Relaxed structures: Sn4SeS7

Sheets with different numbers of (0001) layers were taken from layered Sn4SeS7, stacked as in the bulk. Each sheet stands free in vacuum, and its atoms and in-plane lattice relaxed.

Sn4SeS7 (P3m1), relaxed in PBE+D3(BJ) (Quantum ESPRESSO):
{"group": "P3m1", "cell": {"a": 7.379, "c": 5.833}, "sites": [["S", "1a", 0, 0, 0.2566], ["S", "3d", 0.0014, 0.5007, 0.2544], ["S", "3d", 0.166, 0.332, 0.7497], ["Se", "1c", "2/3", "1/3", 0.7231], ["Sn", "1b", "1/3", "2/3", 0.9988], ["Sn", "3d", 0.3316, 0.1658, 0.0031]]}

A sheet of Sn4SeS7 (P3m1), 1 layer, relaxed in PBE+D3(BJ) (Quantum ESPRESSO):
12
Lattice="7.3647 0 0 -3.6824 6.378 0 0 0 16.1129" pbc="T T F"
S -0.002 2.125 6.506
S 3.685 2.125 6.506
S -1.841 5.315 6.5
S 1.841 5.318 6.506
Sn -1.841 3.198 7.984
Sn 1.841 3.189 7.984
Sn -3.675 6.374 7.984
Sn -0.007 6.374 7.984
S 1.841 1.061 9.459
S -0.002 4.253 9.459
S 3.684 4.253 9.459
Se 5.524 1.063 9.633

A sheet of Sn4SeS7 (P3m1), 2 layers, relaxed in PBE+D3(BJ) (Quantum ESPRESSO):
24
Lattice="7.3747 0 0 -3.6874 6.3867 0 0 0 21.9506" pbc="T T F"
S 0.001 2.129 6.511
S 3.687 2.129 6.511
S -1.844 5.322 6.505
S 1.844 5.322 6.511
Sn -1.844 3.203 7.985
Sn 1.844 3.193 7.992
Sn -3.679 6.382 7.985
Sn -0.008 6.382 7.985
S 1.844 1.061 9.46
S -0.003 4.259 9.46
S 3.69 4.259 9.46
Se 5.531 1.064 9.623
S 0.006 2.132 12.347
S 3.682 2.132 12.347
S -1.844 5.322 12.333
S 1.844 5.316 12.347
Sn -1.844 3.203 13.814
Sn 1.844 3.193 13.834
Sn -3.679 6.382 13.814
Sn -0.009 6.382 13.814
S 1.844 1.056 15.294
S -0.007 4.262 15.294
S 3.694 4.262 15.294
Se 5.531 1.064 15.458
